Relaxed structures: C14H14N4O6

Hydrostatic pressure was applied to C14H14N4O6. The atoms and the lattice relaxed at each pressure.

C14H14N4O6 (P-1), at 0.5 GPa, relaxed in HSE06+D3 (VASP):
{"group": "P-1", "cell": {"a": 3.681, "b": 7.405, "c": 12.277, "alpha": 85.95, "beta": 88.55, "gamma": 83.1}, "sites": [["C", "2i", 0.0026, 0.6321, 0.7761], ["C", "2i", 0.0665, 0.7087, 0.2885], ["C", "2i", 0.0756, 0.4212, 0.6429], ["C", "2i", 0.1337, 0.493, 0.1503], ["C", "2i", 0.1691, 0.6662, 0.1828], ["C", "2i", 0.3047, 0.8049, 0.1015], ["C", "2i", 0.457, 0.9302, 0.5476], ["H", "2i", 0.037, 0.7689, 0.7955], ["H", "2i", 0.0914, 0.8394, 0.3196], ["H", "2i", 0.1774, 0.3928, 0.5619], ["H", "2i", 0.2117, 0.6846, 0.614], ["H", "2i", 0.2148, 0.4549, 0.0691], ["H", "2i", 0.4318, 0.9663, 0.222], ["H", "2i", 0.4905, 0.9511, 0.9123], ["N", "2i", 0.104, 0.5864, 0.6757], ["N", "2i", 0.4136, 0.9515, 0.1406], ["O", "2i", 0.3064, 0.7778, 0.0029], ["O", "2i", 0.3312, 0.7886, 0.5199], ["O", "2i", 0.4857, 0.0363, 0.3571]]}

C14H14N4O6 (P-1), at 0.5 GPa, relaxed in rVV10 (our DFT code):
{"group": "P-1", "cell": {"a": 3.605, "b": 7.417, "c": 12.349, "alpha": 86.66, "beta": 88.58, "gamma": 81.86}, "sites": [["C", "2i", 0.0012, 0.6334, 0.7783], ["C", "2i", 0.0648, 0.4213, 0.642], ["C", "2i", 0.074, 0.7087, 0.2892], ["C", "2i", 0.1318, 0.4924, 0.1483], ["C", "2i", 0.1704, 0.6662, 0.1821], ["C", "2i", 0.3014, 0.8047, 0.1008], ["C", "2i", 0.4535, 0.9291, 0.5464], ["H", "2i", 0.0379, 0.7702, 0.7987], ["H", "2i", 0.1016, 0.8394, 0.3214], ["H", "2i", 0.1622, 0.3928, 0.5599], ["H", "2i", 0.2003, 0.6846, 0.6154], ["H", "2i", 0.209, 0.4541, 0.0663], ["H", "2i", 0.4324, 0.9691, 0.2217], ["H", "2i", 0.4926, 0.9499, 0.9132], ["N", "2i", 0.0964, 0.5875, 0.6762], ["N", "2i", 0.4108, 0.9533, 0.1401], ["O", "2i", 0.3002, 0.7768, 0.0016], ["O", "2i", 0.3233, 0.7888, 0.5159], ["O", "2i", 0.4904, 0.0408, 0.3566]]}

C14H14N4O6 (P-1), at 0.5 GPa, relaxed in r2SCAN+D3(BJ) (our DFT code):
{"group": "P-1", "cell": {"a": 3.574, "b": 7.372, "c": 12.311, "alpha": 86.24, "beta": 88.82, "gamma": 82.41}, "sites": [["C", "2i", 0.0038, 0.6349, 0.7765], ["C", "2i", 0.0669, 0.4234, 0.642], ["C", "2i", 0.0719, 0.7075, 0.289], ["C", "2i", 0.1287, 0.4913, 0.1497], ["C", "2i", 0.1682, 0.665, 0.1827], ["C", "2i", 0.2996, 0.804, 0.101], ["C", "2i", 0.451, 0.9298, 0.5467], ["H", "2i", 0.0407, 0.772, 0.796], ["H", "2i", 0.0992, 0.8384, 0.3205], ["H", "2i", 0.1632, 0.3955, 0.5604], ["H", "2i", 0.2006, 0.6885, 0.6128], ["H", "2i", 0.205, 0.4536, 0.0681], ["H", "2i", 0.4332, 0.9669, 0.221], ["H", "2i", 0.4928, 0.9508, 0.9132], ["N", "2i", 0.0983, 0.5895, 0.6752], ["N", "2i", 0.411, 0.9522, 0.1399], ["O", "2i", 0.2961, 0.7768, 0.0027], ["O", "2i", 0.3135, 0.7914, 0.5167], ["O", "2i", 0.4892, 0.0407, 0.3574]]}

C14H14N4O6 (P-1), at 1 GPa, relaxed in HSE06+D3 (VASP):
{"group": "P-1", "cell": {"a": 3.612, "b": 7.376, "c": 12.263, "alpha": 86.14, "beta": 88.55, "gamma": 82.57}, "sites": [["C", "2i", 0.0034, 0.6329, 0.7771], ["C", "2i", 0.07, 0.4223, 0.6425], ["C", "2i", 0.0715, 0.708, 0.2888], ["C", "2i", 0.132, 0.4927, 0.1492], ["C", "2i", 0.17, 0.6659, 0.1824], ["C", "2i", 0.3037, 0.8053, 0.1011], ["C", "2i", 0.4565, 0.9301, 0.5474], ["H", "2i", 0.04, 0.7697, 0.797], ["H", "2i", 0.0991, 0.8385, 0.3205], ["H", "2i", 0.1697, 0.3941, 0.5609], ["H", "2i", 0.2085, 0.6855, 0.6142], ["H", "2i", 0.2108, 0.4548, 0.0676], ["H", "2i", 0.4323, 0.9673, 0.2218], ["H", "2i", 0.491, 0.9499, 0.9126], ["N", "2i", 0.1011, 0.5875, 0.6759], ["N", "2i", 0.413, 0.9525, 0.1403], ["O", "2i", 0.3037, 0.7781, 0.0024], ["O", "2i", 0.3289, 0.7885, 0.5194], ["O", "2i", 0.4851, 0.0367, 0.357]]}

C14H14N4O6 (P-1), at 1 GPa, relaxed in rVV10 (our DFT code):
{"group": "P-1", "cell": {"a": 3.563, "b": 7.382, "c": 12.319, "alpha": 86.74, "beta": 88.75, "gamma": 81.34}, "sites": [["C", "2i", 0.0025, 0.6345, 0.7791], ["C", "2i", 0.0622, 0.4219, 0.6419], ["C", "2i", 0.0757, 0.7085, 0.2891], ["C", "2i", 0.1298, 0.4917, 0.1474], ["C", "2i", 0.1696, 0.6659, 0.1816], ["C", "2i", 0.299, 0.8049, 0.1002], ["C", "2i", 0.4532, 0.929, 0.5463], ["H", "2i", 0.0407, 0.7715, 0.7998], ["H", "2i", 0.1045, 0.8395, 0.3215], ["H", "2i", 0.1584, 0.3933, 0.5596], ["H", "2i", 0.1987, 0.6854, 0.6157], ["H", "2i", 0.206, 0.4532, 0.0651], ["H", "2i", 0.4315, 0.9696, 0.2215], ["H", "2i", 0.4945, 0.9488, 0.9136], ["N", "2i", 0.0953, 0.5884, 0.6765], ["N", "2i", 0.4084, 0.9541, 0.1396], ["O", "2i", 0.2966, 0.777, 0.0007], ["O", "2i", 0.3215, 0.7886, 0.5154], ["O", "2i", 0.4898, 0.0414, 0.3563]]}

C14H14N4O6 (P-1), at 1 GPa, relaxed in r2SCAN+D3(BJ) (our DFT code):
{"group": "P-1", "cell": {"a": 3.53, "b": 7.338, "c": 12.274, "alpha": 86.36, "beta": 89.0, "gamma": 81.91}, "sites": [["C", "2i", 0.0044, 0.6361, 0.7773], ["C", "2i", 0.0647, 0.4237, 0.6421], ["C", "2i", 0.0735, 0.7074, 0.2889], ["C", "2i", 0.1276, 0.4904, 0.1487], ["C", "2i", 0.1678, 0.6647, 0.1821], ["C", "2i", 0.2974, 0.8042, 0.1003], ["C", "2i", 0.4506, 0.9296, 0.5465], ["H", "2i", 0.0425, 0.7735, 0.7971], ["H", "2i", 0.1017, 0.8387, 0.3206], ["H", "2i", 0.1604, 0.3956, 0.5601], ["H", "2i", 0.1987, 0.6889, 0.6132], ["H", "2i", 0.2032, 0.4524, 0.0668], ["H", "2i", 0.4331, 0.9674, 0.2207], ["H", "2i", 0.4945, 0.9497, 0.9137], ["N", "2i", 0.097, 0.5904, 0.6756], ["N", "2i", 0.409, 0.953, 0.1394], ["O", "2i", 0.2922, 0.777, 0.0017], ["O", "2i", 0.3121, 0.7911, 0.5161], ["O", "2i", 0.4891, 0.0412, 0.3571]]}

C14H14N4O6 (P-1), at 2 GPa, relaxed in HSE06+D3 (VASP):
{"group": "P-1", "cell": {"a": 3.522, "b": 7.322, "c": 12.209, "alpha": 86.42, "beta": 88.73, "gamma": 81.75}, "sites": [["C", "2i", 0.0034, 0.635, 0.7786], ["C", "2i", 0.064, 0.4237, 0.6423], ["C", "2i", 0.0766, 0.7072, 0.2888], ["C", "2i", 0.1307, 0.4913, 0.1475], ["C", "2i", 0.1707, 0.6651, 0.1815], ["C", "2i", 0.301, 0.8055, 0.1001], ["C", "2i", 0.4549, 0.9299, 0.5471], ["H", "2i", 0.0417, 0.7722, 0.799], ["H", "2i", 0.1067, 0.838, 0.3211], ["H", "2i", 0.162, 0.3953, 0.5601], ["H", "2i", 0.2035, 0.6869, 0.6147], ["H", "2i", 0.2076, 0.453, 0.0652], ["H", "2i", 0.4329, 0.9681, 0.2214], ["H", "2i", 0.493, 0.9482, 0.9133], ["N", "2i", 0.0973, 0.5895, 0.6765], ["N", "2i", 0.4106, 0.9536, 0.1396], ["O", "2i", 0.2983, 0.7782, 0.0009], ["O", "2i", 0.325, 0.7883, 0.5182], ["O", "2i", 0.4869, 0.0373, 0.3566]]}

C14H14N4O6 (P-1), at 2 GPa, relaxed in rVV10 (our DFT code):
{"group": "P-1", "cell": {"a": 3.493, "b": 7.329, "c": 12.265, "alpha": 86.94, "beta": 88.85, "gamma": 80.56}, "sites": [["C", "2i", 0.0037, 0.6363, 0.7804], ["C", "2i", 0.0568, 0.423, 0.6417], ["C", "2i", 0.08, 0.7078, 0.289], ["C", "2i", 0.1275, 0.4903, 0.1459], ["C", "2i", 0.1693, 0.6652, 0.1806], ["C", "2i", 0.2957, 0.8051, 0.0991], ["C", "2i", 0.452, 0.9289, 0.5461], ["H", "2i", 0.0446, 0.7737, 0.8014], ["H", "2i", 0.1109, 0.8393, 0.3219], ["H", "2i", 0.151, 0.3944, 0.5587], ["H", "2i", 0.1954, 0.6868, 0.6159], ["H", "2i", 0.2017, 0.4515, 0.063], ["H", "2i", 0.4321, 0.9698, 0.221], ["H", "2i", 0.4961, 0.9474, 0.9143], ["N", "2i", 0.0922, 0.5901, 0.677], ["N", "2i", 0.406, 0.9549, 0.1388], ["O", "2i", 0.2899, 0.7773, 0.9991], ["O", "2i", 0.319, 0.7883, 0.5146], ["O", "2i", 0.4919, 0.0415, 0.3558]]}

C14H14N4O6 (P-1), at 2 GPa, relaxed in r2SCAN+D3(BJ) (our DFT code):
{"group": "P-1", "cell": {"a": 3.456, "b": 7.284, "c": 12.222, "alpha": 86.61, "beta": 89.08, "gamma": 81.11}, "sites": [["C", "2i", 0.0046, 0.6379, 0.7787], ["C", "2i", 0.0593, 0.4247, 0.6418], ["C", "2i", 0.0782, 0.7069, 0.2889], ["C", "2i", 0.1263, 0.4892, 0.1471], ["C", "2i", 0.1684, 0.6641, 0.1813], ["C", "2i", 0.2947, 0.8047, 0.0993], ["C", "2i", 0.4498, 0.9294, 0.5463], ["H", "2i", 0.0452, 0.7757, 0.7989], ["H", "2i", 0.1083, 0.8387, 0.3211], ["H", "2i", 0.1538, 0.3964, 0.5592], ["H", "2i", 0.195, 0.69, 0.6137], ["H", "2i", 0.2003, 0.4508, 0.0647], ["H", "2i", 0.4353, 0.9678, 0.2204], ["H", "2i", 0.4951, 0.9481, 0.9144], ["N", "2i", 0.0937, 0.5919, 0.6761], ["N", "2i", 0.4082, 0.9539, 0.1387], ["O", "2i", 0.285, 0.7777, 0.0003], ["O", "2i", 0.3101, 0.7906, 0.5151], ["O", "2i", 0.4901, 0.0418, 0.3567]]}
